Relaxed structures: HfTa2C2

In HfTa2C2, every Hf atom was replaced by Ti or Zr. Each began in the structure of HfTa2C2, and the atoms and the lattice relaxed within its symmetry.

HfTa2C2 (Immm), relaxed in WC (GPAW):
{"group": "Immm", "cell": {"a": 3.201, "b": 4.336, "c": 9.765}, "sites": [["C", "4j", 0, 0.5, 0.3326], ["Hf", "2a", 0, 0, 0], ["Ta", "4i", 0, 0, 0.3171]]}

HfTa2C2 (Immm), relaxed in SCAN+rVV10 (VASP):
{"group": "Immm", "cell": {"a": 3.192, "b": 4.32, "c": 9.735}, "sites": [["C", "4j", 0, 0.5, 0.3329], ["Hf", "2a", 0, 0, 0], ["Ta", "4i", 0, 0, 0.3171]]}

HfTa2C2 (Immm), relaxed in r2SCAN+SOC (our DFT code):
{"group": "Immm", "cell": {"a": 3.21, "b": 4.334, "c": 9.804}, "sites": [["C", "4j", 0, 0.5, 0.3328], ["Hf", "2a", 0, 0, 0], ["Ta", "4i", 0, 0, 0.3168]]}

HfTa2C2 (Immm), relaxed in HSEsol (our DFT code):
{"group": "Immm", "cell": {"a": 3.193, "b": 4.305, "c": 9.766}, "sites": [["C", "4j", 0, 0.5, 0.3333], ["Hf", "2a", 0, 0, 0], ["Ta", "4i", 0, 0, 0.3153]]}

TiTa2C2 (Immm), relaxed in WC (GPAW):
{"group": "Immm", "cell": {"a": 3.116, "b": 4.365, "c": 9.231}, "sites": [["C", "4j", 0, 0.5, 0.3365], ["Ta", "4i", 0, 0, 0.3224], ["Ti", "2a", 0, 0, 0]]}

TiTa2C2 (Immm), relaxed in SCAN+rVV10 (VASP):
{"group": "Immm", "cell": {"a": 3.119, "b": 4.344, "c": 9.275}, "sites": [["C", "4j", 0, 0.5, 0.3357], ["Ta", "4i", 0, 0, 0.3215], ["Ti", "2a", 0, 0, 0]]}

TiTa2C2 (Immm), relaxed in r2SCAN+SOC (our DFT code):
{"group": "Immm", "cell": {"a": 3.132, "b": 4.354, "c": 9.317}, "sites": [["C", "4j", 0, 0.5, 0.3362], ["Ta", "4i", 0, 0, 0.3213], ["Ti", "2a", 0, 0, 0]]}

TiTa2C2 (Immm), relaxed in HSEsol (our DFT code):
{"group": "Immm", "cell": {"a": 3.107, "b": 4.333, "c": 9.208}, "sites": [["C", "4j", 0, 0.5, 0.3374], ["Ta", "4i", 0, 0, 0.3204], ["Ti", "2a", 0, 0, 0]]}

ZrTa2C2 (Immm), relaxed in SCAN+rVV10 (VASP):
{"group": "Immm", "cell": {"a": 3.224, "b": 4.322, "c": 9.892}, "sites": [["C", "4j", 0, 0.5, 0.3303], ["Ta", "4i", 0, 0, 0.3152], ["Zr", "2a", 0, 0, 0]]}

ZrTa2C2 (Immm), relaxed in r2SCAN+SOC (our DFT code):
{"group": "Immm", "cell": {"a": 3.237, "b": 4.336, "c": 9.925}, "sites": [["C", "4j", 0, 0.5, 0.3304], ["Ta", "4i", 0, 0, 0.3154], ["Zr", "2a", 0, 0, 0]]}

ZrTa2C2 (Immm), relaxed in HSEsol (our DFT code):
{"group": "Immm", "cell": {"a": 3.211, "b": 4.308, "c": 9.846}, "sites": [["C", "4j", 0, 0.5, 0.3315], ["Ta", "4i", 0, 0, 0.3146], ["Zr", "2a", 0, 0, 0]]}

TiTa2C2 (Immm), held on the lattice of HfTa2C2, relaxed in r2SCAN (our DFT code):
{"group": "Immm", "cell": {"a": 3.214, "b": 4.337, "c": 9.82}, "sites": [["C", "4j", 0, 0.5, 0.3371], ["Ta", "4i", 0, 0, 0.315], ["Ti", "2a", 0, 0, 0]]}

TiTa2C2 (Immm), held on the lattice of HfTa2C2, relaxed in PBEsol (our DFT code):
{"group": "Immm", "cell": {"a": 3.194, "b": 4.325, "c": 9.74}, "sites": [["C", "4j", 0, 0.5, 0.3378], ["Ta", "4i", 0, 0, 0.3151], ["Ti", "2a", 0, 0, 0]]}

TiTa2C2 (Immm), held on the lattice of HfTa2C2, relaxed in SCAN+rVV10 (VASP):
{"group": "Immm", "cell": {"a": 3.192, "b": 4.32, "c": 9.735}, "sites": [["C", "4j", 0, 0.5, 0.3368], ["Ta", "4i", 0, 0, 0.3157], ["Ti", "2a", 0, 0, 0]]}

TiTa2C2 (Immm), held on the lattice of HfTa2C2, relaxed in r2SCAN+SOC (our DFT code):
{"group": "Immm", "cell": {"a": 3.21, "b": 4.335, "c": 9.804}, "sites": [["C", "4j", 0, 0.5, 0.337], ["Ta", "4i", 0, 0, 0.3153], ["Ti", "2a", 0, 0, 0]]}

TiTa2C2 (Immm), held on the lattice of HfTa2C2, relaxed in HSE06 (our DFT code):
{"group": "Immm", "cell": {"a": 3.212, "b": 4.324, "c": 9.835}, "sites": [["C", "4j", 0, 0.5, 0.3382], ["Ta", "4i", 0, 0, 0.3134], ["Ti", "2a", 0, 0, 0]]}

TiTa2C2 (Immm), held on the lattice of HfTa2C2, relaxed in HSEsol (our DFT code):
{"group": "Immm", "cell": {"a": 3.193, "b": 4.305, "c": 9.766}, "sites": [["C", "4j", 0, 0.5, 0.3385], ["Ta", "4i", 0, 0, 0.3136], ["Ti", "2a", 0, 0, 0]]}
